Relaxed structures: TiPd

Films of TiPd with (010) faces were cut to different thicknesses. Each has the bulk's composition, and bare surfaces. Indices refer to the conventional cell of the ordered crystal (P21/m). The in-plane lattice was held at the bulk's, and all atoms relaxed.

TiPd (P21/m), relaxed in r2SCAN:
{"group": "P2_1/m", "cell": {"a": 2.782, "b": 4.549, "c": 4.895, "beta": 93.75}, "sites": [["Pd", "2e", 0.4854, 0.25, 0.8161], ["Ti", "2e", 0.0543, 0.25, 0.2999]]}

The (010) surface of TiPd (P21/m), 6.8 Å film, relaxed in r2SCAN:
6
Lattice="4.895 -0.0243 0 -0.1663 2.7771 0 0 0 17.5231" pbc="T T F"
Pd 0.918 1.376 6.547
Ti 3.282 2.709 6.5
Ti 1.342 0.037 8.762
Pd 3.785 1.336 8.762
Pd 0.918 1.376 10.976
Ti 3.282 2.709 11.023

The (010) surface of TiPd (P21/m), 6.8 Å film, relaxed in PBEsol:
6
Lattice="4.8541 0.0009 0 -0.1508 2.7512 0 0 0 17.5231" pbc="T T F"
Ti 3.248 2.704 6.518
Pd 0.902 1.364 6.561
Ti 1.366 0.039 8.762
Pd 3.797 1.352 8.762
Pd 0.902 1.364 10.962
Ti 3.248 2.704 11.005

The (010) surface of TiPd (P21/m), 9.0 Å film, relaxed in r2SCAN:
8
Lattice="4.895 -0.0243 0 -0.1663 2.7771 0 0 0 19.7846" pbc="T T F"
Pd 1.043 1.413 6.484
Ti 3.438 2.719 6.546
Ti 1.46 0.092 8.685
Pd 3.895 1.357 8.797
Pd 0.834 1.396 10.987
Ti 3.269 2.661 11.099
Ti 1.29 0.034 13.239
Pd 3.685 1.339 13.301

The (010) surface of TiPd (P21/m), 9.0 Å film, relaxed in PBEsol:
8
Lattice="4.8541 0.0009 0 -0.1508 2.7512 0 0 0 19.7846" pbc="T T F"
Pd 1.032 1.397 6.5
Ti 3.406 2.718 6.567
Ti 1.463 0.084 8.69
Pd 3.876 1.374 8.809
Pd 0.827 1.378 10.975
Ti 3.24 2.668 11.094
Ti 1.297 0.034 13.217
Pd 3.672 1.355 13.284

The (010) surface of TiPd (P21/m), 11.3 Å film, relaxed in r2SCAN:
10
Lattice="4.895 -0.0243 0 -0.1663 2.7771 0 0 0 22.0461" pbc="T T F"
Pd 0.949 1.401 6.523
Ti 3.339 2.697 6.515
Ti 1.387 0.093 8.731
Pd 3.847 1.333 8.754
Pd 0.755 1.396 11.023
Ti 3.184 2.607 11.023
Ti 1.387 0.093 13.315
Pd 3.847 1.333 13.292
Pd 0.949 1.401 15.523
Ti 3.339 2.697 15.531

The (010) surface of TiPd (P21/m), 11.3 Å film, relaxed in PBEsol:
10
Lattice="4.8541 0.0009 0 -0.1508 2.7512 0 0 0 22.0461" pbc="T T F"
Ti 3.303 2.698 6.542
Pd 0.935 1.388 6.55
Ti 1.4 0.086 8.748
Pd 3.837 1.349 8.77
Pd 0.758 1.375 11.023
Ti 3.162 2.613 11.023
Ti 1.4 0.086 13.298
Pd 3.837 1.349 13.276
Pd 0.935 1.388 15.496
Ti 3.303 2.698 15.504

The (010) surface of TiPd (P21/m), 13.6 Å film, relaxed in r2SCAN:
12
Lattice="4.895 -0.0243 0 -0.1663 2.7771 0 0 0 24.3076" pbc="T T F"
Pd 1.033 1.418 6.511
Ti 3.425 2.717 6.51
Ti 1.451 0.106 8.719
Pd 3.9 1.349 8.753
Pd 0.809 1.415 10.999
Ti 3.258 2.614 11.043
Ti 1.47 0.139 13.265
Pd 3.919 1.338 13.308
Pd 0.828 1.404 15.554
Ti 3.278 2.647 15.589
Ti 1.304 0.036 17.797
Pd 3.696 1.335 17.796

The (010) surface of TiPd (P21/m), 13.6 Å film, relaxed in PBEsol:
12
Lattice="4.8541 0.0009 0 -0.1508 2.7512 0 0 0 24.3076" pbc="T T F"
Pd 1.004 1.403 6.545
Ti 3.376 2.714 6.544
Ti 1.451 0.096 8.742
Pd 3.88 1.363 8.776
Pd 0.805 1.392 11.006
Ti 3.227 2.621 11.05
Ti 1.476 0.131 13.257
Pd 3.898 1.36 13.302
Pd 0.823 1.389 15.531
Ti 3.252 2.656 15.566
Ti 1.328 0.038 17.763
Pd 3.699 1.349 17.763
